Relaxed structures: Sc2PBr

In Sc2PBr, every Sc atom was replaced by Al, Ga or Tl. Each began in the structure of Sc2PBr, and the atoms and the lattice relaxed within its symmetry.

Tl2PBr (P4/mmm), held on the lattice of Sc2PBr, relaxed in PBEsol (VASP):
{"group": "P4/mmm", "cell": {"a": 4.698, "c": 3.268}, "sites": [["Br", "1c", 0.5, 0.5, 0], ["P", "1a", 0, 0, 0], ["Tl", "2e", 0, 0.5, 0.5]]}
